Relaxed structures: TiS

A uniaxial stress strained TiS along [1-100]. Positive strain is tensile. The atoms and the rest of the lattice relaxed, so that the only stress is the imposed one.

TiS (P63/mmc), -1.2% uniaxial strain along [1-100], relaxed in r2SCAN (our DFT code):
{"group": "Cmcm", "cell": {"a": 3.284, "b": 5.591, "c": 6.43}, "sites": [["S", "4c", 0, 0.3348, 0.75], ["Ti", "4a", 0, 0, 0]]}

TiS (P63/mmc), -1.2% uniaxial strain along [1-100], relaxed in PBEsol (our DFT code):
{"group": "Cmcm", "cell": {"a": 3.22, "b": 5.488, "c": 6.423}, "sites": [["S", "4c", 0, 0.3349, 0.75], ["Ti", "4a", 0, 0, 0]]}

TiS (P63/mmc), -1.2% uniaxial strain along [1-100], relaxed in vdW-DF2 (VASP):
{"group": "Cmcm", "cell": {"a": 3.405, "b": 5.802, "c": 6.55}, "sites": [["S", "4c", 0, 0.3348, 0.75], ["Ti", "4a", 0, 0, 0]]}

TiS (P63/mmc), -1.2% uniaxial strain along [1-100], relaxed in r2SCAN+rVV10 (VASP):
{"group": "Cmcm", "cell": {"a": 3.273, "b": 5.574, "c": 6.435}, "sites": [["S", "4c", 0, 0.3349, 0.75], ["Ti", "4a", 0, 0, 0]]}

TiS (P63/mmc), -1.2% uniaxial strain along [1-100], relaxed in HSE06 (our DFT code):
{"group": "Cmcm", "cell": {"a": 3.238, "b": 5.497, "c": 6.454}, "sites": [["S", "4c", 0, 0.3349, 0.75], ["Ti", "4a", 0, 0, 0]]}

TiS (P63/mmc), -2.4% uniaxial strain along [1-100], relaxed in r2SCAN (our DFT code):
{"group": "Cmcm", "cell": {"a": 3.299, "b": 5.524, "c": 6.444}, "sites": [["S", "4c", 0, 0.3365, 0.75], ["Ti", "4a", 0, 0, 0]]}

TiS (P63/mmc), -2.4% uniaxial strain along [1-100], relaxed in PBEsol (our DFT code):
{"group": "Cmcm", "cell": {"a": 3.233, "b": 5.422, "c": 6.439}, "sites": [["S", "4c", 0, 0.3366, 0.75], ["Ti", "4a", 0, 0, 0]]}

TiS (P63/mmc), -2.4% uniaxial strain along [1-100], relaxed in vdW-DF2 (VASP):
{"group": "Cmcm", "cell": {"a": 3.419, "b": 5.731, "c": 6.567}, "sites": [["S", "4c", 0, 0.3364, 0.75], ["Ti", "4a", 0, 0, 0]]}

TiS (P63/mmc), -2.4% uniaxial strain along [1-100], relaxed in r2SCAN+rVV10 (VASP):
{"group": "Cmcm", "cell": {"a": 3.288, "b": 5.506, "c": 6.45}, "sites": [["S", "4c", 0, 0.3365, 0.75], ["Ti", "4a", 0, 0, 0]]}

TiS (P63/mmc), -2.4% uniaxial strain along [1-100], relaxed in HSE06 (our DFT code):
{"group": "Cmcm", "cell": {"a": 3.254, "b": 5.431, "c": 6.464}, "sites": [["S", "4c", 0, 0.3366, 0.75], ["Ti", "4a", 0, 0, 0]]}

TiS (P63/mmc), -3.6% uniaxial strain along [1-100], relaxed in r2SCAN (our DFT code):
{"group": "Cmcm", "cell": {"a": 3.311, "b": 5.456, "c": 6.459}, "sites": [["S", "4c", 0, 0.3381, 0.75], ["Ti", "4a", 0, 0, 0]]}

TiS (P63/mmc), -3.6% uniaxial strain along [1-100], relaxed in PBEsol (our DFT code):
{"group": "Cmcm", "cell": {"a": 3.245, "b": 5.355, "c": 6.454}, "sites": [["S", "4c", 0, 0.3384, 0.75], ["Ti", "4a", 0, 0, 0]]}

TiS (P63/mmc), -3.6% uniaxial strain along [1-100], relaxed in LDA (VASP):
{"group": "Cmcm", "cell": {"a": 3.224, "b": 5.32, "c": 6.411}, "sites": [["S", "4c", 0, 0.3385, 0.75], ["Ti", "4a", 0, 0, 0]]}

TiS (P63/mmc), -3.6% uniaxial strain along [1-100], relaxed in vdW-DF2 (VASP):
{"group": "Cmcm", "cell": {"a": 3.432, "b": 5.661, "c": 6.585}, "sites": [["S", "4c", 0, 0.3379, 0.75], ["Ti", "4a", 0, 0, 0]]}

TiS (P63/mmc), -3.6% uniaxial strain along [1-100], relaxed in r2SCAN+rVV10 (VASP):
{"group": "Cmcm", "cell": {"a": 3.301, "b": 5.439, "c": 6.464}, "sites": [["S", "4c", 0, 0.3383, 0.75], ["Ti", "4a", 0, 0, 0]]}

TiS (P63/mmc), -3.6% uniaxial strain along [1-100], relaxed in HSE06 (our DFT code):
{"group": "Cmcm", "cell": {"a": 3.266, "b": 5.364, "c": 6.476}, "sites": [["S", "4c", 0, 0.3383, 0.75], ["Ti", "4a", 0, 0, 0]]}

TiS (P63/mmc), -3.6% uniaxial strain along [1-100], other dimensions held, relaxed in r2SCAN (our DFT code):
{"group": "Cmcm", "cell": {"a": 3.267, "b": 5.456, "c": 6.416}, "sites": [["S", "4c", 0, 0.3369, 0.75], ["Ti", "4a", 0, 0, 0]]}

TiS (P63/mmc), -3.6% uniaxial strain along [1-100], other dimensions held, relaxed in PBEsol (our DFT code):
{"group": "Cmcm", "cell": {"a": 3.207, "b": 5.355, "c": 6.407}, "sites": [["S", "4c", 0, 0.3373, 0.75], ["Ti", "4a", 0, 0, 0]]}

TiS (P63/mmc), -3.6% uniaxial strain along [1-100], other dimensions held, relaxed in vdW-DF2 (VASP):
{"group": "Cmcm", "cell": {"a": 3.39, "b": 5.661, "c": 6.532}, "sites": [["S", "4c", 0, 0.3369, 0.75], ["Ti", "4a", 0, 0, 0]]}

TiS (P63/mmc), -3.6% uniaxial strain along [1-100], other dimensions held, relaxed in r2SCAN+rVV10 (VASP):
{"group": "Cmcm", "cell": {"a": 3.257, "b": 5.439, "c": 6.42}, "sites": [["S", "4c", 0, 0.337, 0.75], ["Ti", "4a", 0, 0, 0]]}

TiS (P63/mmc), -3.6% uniaxial strain along [1-100], other dimensions held, relaxed in HSE06 (our DFT code):
{"group": "Cmcm", "cell": {"a": 3.213, "b": 5.364, "c": 6.449}, "sites": [["S", "4c", 0, 0.3367, 0.75], ["Ti", "4a", 0, 0, 0]]}
